Relaxed structures: Hf3Nb2Mo3C4

In Hf3Nb2Mo3C4, one Mo atom in 12 (site 2 of 3) was replaced by Fe, W or Re. All runs used one cell of 48 atoms, in which the atoms and the lattice relaxed.

Fe substituting for Mo (site 2 of 3) in Hf3Nb2Mo3C4 (P3m1), 1 in 12, spin-polarized, relaxed in r2SCAN:
{"group": "P3m1", "cell": {"a": 6.266, "c": 19.909}, "sites": [["C", "1b", "1/3", "2/3", 0.0612], ["C", "1b", "1/3", "2/3", 0.4442], ["C", "1c", "2/3", "1/3", 0.5721], ["C", "1c", "2/3", "1/3", 0.9339], ["C", "3d", 0.1634, 0.3269, 0.5704], ["C", "3d", 0.1669, 0.3337, 0.9338], ["C", "3d", 0.333, 0.1665, 0.0609], ["C", "3d", 0.336, 0.168, 0.4435], ["Fe", "1a", 0, 0, 0.5022], ["Hf", "1b", "1/3", "2/3", 0.8689], ["Hf", "1c", "2/3", "1/3", 0.1238], ["Hf", "1c", "2/3", "1/3", 0.3773], ["Hf", "3d", 0.1657, 0.3314, 0.3787], ["Hf", "3d", 0.1666, 0.3332, 0.1243], ["Hf", "3d", 0.3334, 0.1667, 0.8694], ["Mo", "1a", 0, 0, 0.9973], ["Mo", "1b", "1/3", "2/3", 0.6215], ["Mo", "3d", 0.0004, 0.5002, 0.5058], ["Mo", "3d", 0.0007, 0.5004, 0.9972], ["Mo", "3d", 0.3315, 0.1658, 0.6213], ["Nb", "1a", 0, 0, 0.2526], ["Nb", "1a", 0, 0, 0.7436], ["Nb", "3d", 0.501, 0.0021, 0.7429], ["Nb", "3d", 0.5053, 0.0106, 0.2523]]}

Fe substituting for Mo (site 2 of 3) in Hf3Nb2Mo3C4 (P3m1), 1 in 12, spin-polarized, relaxed in PBEsol:
{"group": "P3m1", "cell": {"a": 6.209, "c": 19.722}, "sites": [["C", "1b", "1/3", "2/3", 0.061], ["C", "1b", "1/3", "2/3", 0.4445], ["C", "1c", "2/3", "1/3", 0.5728], ["C", "1c", "2/3", "1/3", 0.9335], ["C", "3d", 0.1613, 0.3225, 0.5694], ["C", "3d", 0.1668, 0.3335, 0.9334], ["C", "3d", 0.3292, 0.1646, 0.4455], ["C", "3d", 0.3332, 0.1666, 0.0609], ["Fe", "1a", 0, 0, 0.498], ["Hf", "1b", "1/3", "2/3", 0.8681], ["Hf", "1c", "2/3", "1/3", 0.1246], ["Hf", "1c", "2/3", "1/3", 0.3786], ["Hf", "3d", 0.1662, 0.3323, 0.3785], ["Hf", "3d", 0.1667, 0.3333, 0.1249], ["Hf", "3d", 0.3335, 0.1668, 0.8684], ["Mo", "1a", 0, 0, 0.997], ["Mo", "1b", "1/3", "2/3", 0.6206], ["Mo", "3d", 0.0003, 0.5001, 0.997], ["Mo", "3d", 0.3286, 0.1643, 0.6229], ["Mo", "3d", 0.5, 0.0001, 0.5064], ["Nb", "1a", 0, 0, 0.2528], ["Nb", "1a", 0, 0, 0.7437], ["Nb", "3d", 0.5007, 0.0013, 0.7416], ["Nb", "3d", 0.5029, 0.0059, 0.2527]]}

W substituting for Mo (site 2 of 3) in Hf3Nb2Mo3C4 (P3m1), 1 in 12, relaxed in r2SCAN:
{"group": "P3m1", "cell": {"a": 6.262, "c": 19.963}, "sites": [["C", "1b", "1/3", "2/3", 0.0609], ["C", "1b", "1/3", "2/3", 0.4424], ["C", "1c", "2/3", "1/3", 0.5717], ["C", "1c", "2/3", "1/3", 0.9341], ["C", "3d", 0.1652, 0.3304, 0.5721], ["C", "3d", 0.1668, 0.3335, 0.9339], ["C", "3d", 0.3297, 0.1648, 0.4443], ["C", "3d", 0.3331, 0.1665, 0.0607], ["Hf", "1b", "1/3", "2/3", 0.8693], ["Hf", "1c", "2/3", "1/3", 0.1237], ["Hf", "1c", "2/3", "1/3", 0.3783], ["Hf", "3d", 0.1667, 0.3333, 0.124], ["Hf", "3d", 0.1667, 0.3334, 0.3753], ["Hf", "3d", 0.3334, 0.1667, 0.8695], ["Mo", "1a", 0, 0, 0.9972], ["Mo", "1b", "1/3", "2/3", 0.6215], ["Mo", "3d", 0.0008, 0.5004, 0.9971], ["Mo", "3d", 0.0074, 0.5037, 0.5056], ["Mo", "3d", 0.3347, 0.1674, 0.6221], ["Nb", "1a", 0, 0, 0.2509], ["Nb", "1a", 0, 0, 0.7436], ["Nb", "3d", 0.5005, 0.0009, 0.744], ["Nb", "3d", 0.5032, 0.0065, 0.2519], ["W", "1a", 0, 0, 0.5047]]}

W substituting for Mo (site 2 of 3) in Hf3Nb2Mo3C4 (P3m1), 1 in 12, relaxed in PBEsol:
{"group": "P3m1", "cell": {"a": 6.21, "c": 19.807}, "sites": [["C", "1b", "1/3", "2/3", 0.0606], ["C", "1b", "1/3", "2/3", 0.4429], ["C", "1c", "2/3", "1/3", 0.5721], ["C", "1c", "2/3", "1/3", 0.9338], ["C", "3d", 0.1655, 0.331, 0.5721], ["C", "3d", 0.1667, 0.3334, 0.9337], ["C", "3d", 0.331, 0.1655, 0.4439], ["C", "3d", 0.3332, 0.1666, 0.0605], ["Hf", "1b", "1/3", "2/3", 0.8687], ["Hf", "1c", "2/3", "1/3", 0.1242], ["Hf", "1c", "2/3", "1/3", 0.3775], ["Hf", "3d", 0.1667, 0.3334, 0.1243], ["Hf", "3d", 0.1667, 0.3335, 0.3758], ["Hf", "3d", 0.3334, 0.1667, 0.8688], ["Mo", "1a", 0, 0, 0.997], ["Mo", "1b", "1/3", "2/3", 0.6227], ["Mo", "3d", 0.0004, 0.5002, 0.997], ["Mo", "3d", 0.0033, 0.5017, 0.5054], ["Mo", "3d", 0.3344, 0.1672, 0.6239], ["Nb", "1a", 0, 0, 0.2508], ["Nb", "1a", 0, 0, 0.7433], ["Nb", "3d", 0.5005, 0.0009, 0.7434], ["Nb", "3d", 0.5013, 0.0025, 0.2515], ["W", "1a", 0, 0, 0.5053]]}

Re substituting for Mo (site 2 of 3) in Hf3Nb2Mo3C4 (P3m1), 1 in 12, relaxed in r2SCAN:
{"group": "P3m1", "cell": {"a": 6.276, "c": 19.904}, "sites": [["C", "1b", "1/3", "2/3", 0.0599], ["C", "1b", "1/3", "2/3", 0.4467], ["C", "1c", "2/3", "1/3", 0.5774], ["C", "1c", "2/3", "1/3", 0.9331], ["C", "3d", 0.1614, 0.3229, 0.5715], ["C", "3d", 0.1667, 0.3334, 0.9332], ["C", "3d", 0.3344, 0.1672, 0.0603], ["C", "3d", 0.3356, 0.1678, 0.4427], ["Hf", "1b", "1/3", "2/3", 0.8682], ["Hf", "1c", "2/3", "1/3", 0.1241], ["Hf", "1c", "2/3", "1/3", 0.3711], ["Hf", "3d", 0.1667, 0.3335, 0.1231], ["Hf", "3d", 0.1676, 0.3351, 0.3796], ["Hf", "3d", 0.3333, 0.1667, 0.8688], ["Mo", "1a", 0, 0, 0.9967], ["Mo", "1b", "1/3", "2/3", 0.6106], ["Mo", "3d", 0.3313, 0.1657, 0.628], ["Mo", "3d", 0.5007, 0.0013, 0.9967], ["Mo", "3d", 0.5145, 0.029, 0.5043], ["Nb", "1a", 0, 0, 0.2524], ["Nb", "1a", 0, 0, 0.7443], ["Nb", "3d", 0.0265, 0.5132, 0.2515], ["Nb", "3d", 0.5021, 0.0041, 0.7425], ["Re", "1a", 0, 0, 0.509]]}

Re substituting for Mo (site 2 of 3) in Hf3Nb2Mo3C4 (P3m1), 1 in 12, relaxed in PBEsol:
{"group": "P3m1", "cell": {"a": 6.214, "c": 19.757}, "sites": [["C", "1b", "1/3", "2/3", 0.0601], ["C", "1b", "1/3", "2/3", 0.4466], ["C", "1c", "2/3", "1/3", 0.5765], ["C", "1c", "2/3", "1/3", 0.9331], ["C", "3d", 0.1619, 0.3238, 0.5716], ["C", "3d", 0.1668, 0.3335, 0.933], ["C", "3d", 0.3333, "1/6", 0.443], ["C", "3d", 0.3335, 0.1668, 0.0602], ["Hf", "1b", "1/3", "2/3", 0.8675], ["Hf", "1c", "2/3", "1/3", 0.1241], ["Hf", "1c", "2/3", "1/3", 0.3746], ["Hf", "3d", 0.1666, 0.3333, 0.124], ["Hf", "3d", 0.1677, 0.3353, 0.3783], ["Hf", "3d", 0.3337, 0.1668, 0.8682], ["Mo", "1a", 0, 0, 0.9966], ["Mo", "1b", "1/3", "2/3", 0.6154], ["Mo", "3d", 0.0001, 0.5, 0.9965], ["Mo", "3d", 0.3312, 0.1656, 0.6279], ["Mo", "3d", 0.5094, 0.0188, 0.5053], ["Nb", "1a", 0, 0, 0.2523], ["Nb", "1a", 0, 0, 0.7446], ["Nb", "3d", 0.0076, 0.5038, 0.2512], ["Nb", "3d", 0.5012, 0.0024, 0.7418], ["Re", "1a", 0, 0, 0.5052]]}
